Relaxed structures: NiN6H12O4

A uniaxial stress strained NiN6H12O4 along [010]. Positive strain is tensile. The atoms and the rest of the lattice relaxed, so that the only stress is the imposed one.

NiN6H12O4 (C2/m), spin-polarized, relaxed in r2SCAN+rVV10 (VASP):
{"group": "C2/m", "cell": {"a": 10.462, "b": 6.58, "c": 5.758, "beta": 114.76}, "sites": [["H", "8j", 0.0172, 0.3209, 0.7393], ["H", "8j", 0.1085, 0.1738, 0.4592], ["H", "8j", 0.1388, 0.3202, 0.257], ["N", "4i", 0.1978, 0, 0.9987], ["N", "8j", 0.065, 0.2292, 0.2771], ["Ni", "2a", 0, 0, 0], ["O", "4i", 0.1932, 0.5, 0.7966], ["O", "4i", 0.2134, 0, 0.7918]]}

NiN6H12O4 (C2/m), spin-polarized, relaxed in rev-vdW-DF2 (VASP):
{"group": "C2/m", "cell": {"a": 10.469, "b": 6.702, "c": 5.817, "beta": 114.46}, "sites": [["H", "8j", 0.018, 0.3173, 0.7429], ["H", "8j", 0.1079, 0.1712, 0.4551], ["H", "8j", 0.1393, 0.3166, 0.2538], ["N", "4i", 0.197, 0, 0.9956], ["N", "8j", 0.0649, 0.2268, 0.2743], ["Ni", "2a", 0, 0, 0], ["O", "4i", 0.1935, 0.5, 0.8017], ["O", "4i", 0.2123, 0, 0.7889]]}

NiN6H12O4 (C2/m), +1.2% uniaxial strain along [010], spin-polarized, relaxed in r2SCAN+rVV10 (VASP):
{"group": "C2/m", "cell": {"a": 10.434, "b": 6.662, "c": 5.742, "beta": 115.06}, "sites": [["H", "8j", 0.0174, 0.3179, 0.7376], ["H", "8j", 0.1095, 0.1727, 0.4612], ["H", "8j", 0.1385, 0.3177, 0.2574], ["N", "4i", 0.1993, 0, 0.003], ["N", "8j", 0.0649, 0.2273, 0.2781], ["Ni", "2a", 0, 0, 0], ["O", "4i", 0.1917, 0.5, 0.7896], ["O", "4i", 0.216, 0, 0.7967]]}

NiN6H12O4 (C2/m), +1.2% uniaxial strain along [010], spin-polarized, relaxed in rev-vdW-DF2 (VASP):
{"group": "C2/m", "cell": {"a": 10.43, "b": 6.783, "c": 5.821, "beta": 114.38}, "sites": [["H", "8j", 0.0179, 0.3147, 0.7433], ["H", "8j", 0.108, 0.1699, 0.4542], ["H", "8j", 0.1398, 0.3137, 0.2533], ["N", "4i", 0.1975, 0, 0.9948], ["N", "8j", 0.0651, 0.2249, 0.2737], ["Ni", "2a", 0, 0, 0], ["O", "4i", 0.1925, 0.5, 0.8031], ["O", "4i", 0.2127, 0, 0.788]]}

NiN6H12O4 (C2/m), +2.4% uniaxial strain along [010], spin-polarized, relaxed in r2SCAN+rVV10 (VASP):
{"group": "C2/m", "cell": {"a": 10.378, "b": 6.741, "c": 5.75, "beta": 114.75}, "sites": [["H", "8j", 0.0172, 0.3151, 0.7389], ["H", "8j", 0.1094, 0.171, 0.4591], ["H", "8j", 0.1393, 0.3145, 0.2562], ["N", "4i", 0.1993, 0, 0.9993], ["N", "8j", 0.0652, 0.2251, 0.2768], ["Ni", "2a", 0, 0, 0], ["O", "4i", 0.1909, 0.5, 0.7955], ["O", "4i", 0.2152, 0, 0.7923]]}

NiN6H12O4 (C2/m), +2.4% uniaxial strain along [010], spin-polarized, relaxed in rev-vdW-DF2 (VASP):
{"group": "C2/m", "cell": {"a": 10.396, "b": 6.863, "c": 5.812, "beta": 114.44}, "sites": [["H", "8j", 0.018, 0.3118, 0.7425], ["H", "8j", 0.1086, 0.1685, 0.4548], ["H", "8j", 0.1398, 0.3111, 0.2532], ["N", "4i", 0.1984, 0, 0.9961], ["N", "8j", 0.0652, 0.2229, 0.274], ["Ni", "2a", 0, 0, 0], ["O", "4i", 0.1914, 0.5, 0.801], ["O", "4i", 0.214, 0, 0.7892]]}

NiN6H12O4 (C2/m), +3.6% uniaxial strain along [010], spin-polarized, relaxed in r2SCAN+rVV10 (VASP):
{"group": "C2/m", "cell": {"a": 10.339, "b": 6.82, "c": 5.743, "beta": 114.78}, "sites": [["H", "8j", 0.0172, 0.3122, 0.7382], ["H", "8j", 0.1099, 0.1694, 0.4594], ["H", "8j", 0.1395, 0.3118, 0.2561], ["N", "4i", 0.2002, 0, 0.0002], ["N", "8j", 0.0654, 0.223, 0.2769], ["Ni", "2a", 0, 0, 0], ["O", "4i", 0.1897, 0.5, 0.7941], ["O", "4i", 0.2164, 0, 0.7931]]}

NiN6H12O4 (C2/m), +3.6% uniaxial strain along [010], spin-polarized, relaxed in rev-vdW-DF2 (VASP):
{"group": "C2/m", "cell": {"a": 10.361, "b": 6.944, "c": 5.804, "beta": 114.46}, "sites": [["H", "8j", 0.018, 0.309, 0.7418], ["H", "8j", 0.1091, 0.167, 0.4551], ["H", "8j", 0.1399, 0.3084, 0.2531], ["N", "4i", 0.1993, 0, 0.997], ["N", "8j", 0.0652, 0.2209, 0.2741], ["Ni", "2a", 0, 0, 0], ["O", "4i", 0.1903, 0.5, 0.7995], ["O", "4i", 0.2152, 0, 0.7902]]}

NiN6H12O4 (C2/m), +3.6% uniaxial strain along [010], other dimensions held, spin-polarized, relaxed in r2SCAN+rVV10 (VASP):
{"group": "C2/m", "cell": {"a": 10.469, "b": 6.82, "c": 5.75, "beta": 115.0}, "sites": [["H", "8j", 0.0168, 0.3125, 0.7381], ["H", "8j", 0.1095, 0.1703, 0.46], ["H", "8j", 0.1381, 0.3121, 0.2562], ["N", "4i", 0.1996, 0, 0.002], ["N", "8j", 0.0649, 0.2235, 0.2772], ["Ni", "2a", 0, 0, 0], ["O", "4i", 0.1916, 0.5, 0.7914], ["O", "4i", 0.2159, 0, 0.7956]]}

NiN6H12O4 (C2/m), +3.6% uniaxial strain along [010], other dimensions held, spin-polarized, relaxed in rev-vdW-DF2 (VASP):
{"group": "C2/m", "cell": {"a": 10.468, "b": 6.944, "c": 5.817, "beta": 114.46}, "sites": [["H", "8j", 0.0175, 0.309, 0.7425], ["H", "8j", 0.1085, 0.1674, 0.4543], ["H", "8j", 0.139, 0.3085, 0.2525], ["N", "4i", 0.1981, 0, 0.9958], ["N", "8j", 0.065, 0.2211, 0.2735], ["Ni", "2a", 0, 0, 0], ["O", "4i", 0.1924, 0.5, 0.8015], ["O", "4i", 0.2136, 0, 0.7891]]}
